Relaxed structures: NbAg2

In NbAg2 at 9 GPa, every Nb atom was replaced by Ti or Ta. Each began in the structure of NbAg2, and the atoms and the lattice relaxed at 9 GPa within its symmetry.

NbAg2 (I4/mmm), at 9 GPa, relaxed in PBEsol (Quantum ESPRESSO):
{"group": "I4/mmm", "cell": {"a": 2.755, "c": 12.569}, "sites": [["Ag", "4e", 0, 0, 0.3319], ["Nb", "2a", 0, 0, 0]]}

TiAg2 (I4/mmm), at 9 GPa, relaxed in PBEsol (Quantum ESPRESSO):
{"group": "I4/mmm", "cell": {"a": 2.758, "c": 12.201}, "sites": [["Ag", "4e", 0, 0, 0.3346], ["Ti", "2a", 0, 0, 0]]}

TaAg2 (I4/mmm), at 9 GPa, relaxed in PBEsol (Quantum ESPRESSO):
{"group": "I4/mmm", "cell": {"a": 2.774, "c": 12.43}, "sites": [["Ag", "4e", 0, 0, 0.3323], ["Ta", "2a", 0, 0, 0]]}
